Crystal record: Ti2MoIr3Si3 (Amm2)

Ti2MoIr3Si3 was modelled from Ti2MoCo3Si3 (Amm2; itself made from TiCoSi by substitution) by replacing Co by Ir.

How was it computed?
r2SCAN: meta-GGA DFT (VASP), gave the structure
PBEsol: plane-wave DFT (VASP), relaxed for itself
PET-OMat-S: machine-learned potential, relaxed for itself

Computing times, on virtual CPUs of a shared Intel Xeon server
Method | k-points | One run
r2SCAN (VASP) | 10×7×7 | not given
r2SCAN (GPAW) | 10×7×7 | 6.8 min on 8 CPUs
PBEsol (VASP) | 10×7×7 | not given
TM (VASP) | 10×7×7 | not given
PET-OMat-S | n/a | under 1 s on 1 CPU
One run is the wall time to compute the 9-atom cell from scratch, at fixed geometry with those k-points, plus any analysis of its bands, orbitals and charges, which differs between methods.

The density of states is a broadened average over interpolated bands, and can be 20% or more from the value at the Fermi level itself.

Where are the atoms?
{"space_group": "Amm2 (No. 38)", "abc_angstrom": [3.794, 10.681, 6.382], "angles": [90, 90, 90], "sites": [["Si", "4d", 0, 0.3397, 0.0037], ["Si", "2b", 0.5, 0, 0.9829], ["Ti", "4e", 0.5, 0.2082, 0.2157], ["Ir", "4d", 0, 0.3689, 0.3749], ["Ir", "2a", 0, 0, 0.2433], ["Mo", "2b", 0.5, 0, 0.5851]]}

What does the calculation predict?
Property | Method and value
Formation energy (eV/atom) | r2SCAN gives −0.876, PBEsol gives −0.856, PET-OMat-S gives −0.810
Volume per atom (Å³) | r2SCAN gives 14.37, PBEsol gives 14.19, PET-OMat-S gives 14.53
Bulk modulus (GPa) | PET-OMat-S gives 222
Density of states within 0.4 eV of E_F (states/eV per atom) | r2SCAN gives 0.66, PBEsol gives 0.73

It has no band gap in r2SCAN, and the states at the Fermi level are mainly Ti d, Mo d and Ir d.

What is known of its stability?
At 0 K, PET-OMat-S finds no imaginary vibration in a supercell of 72 atoms.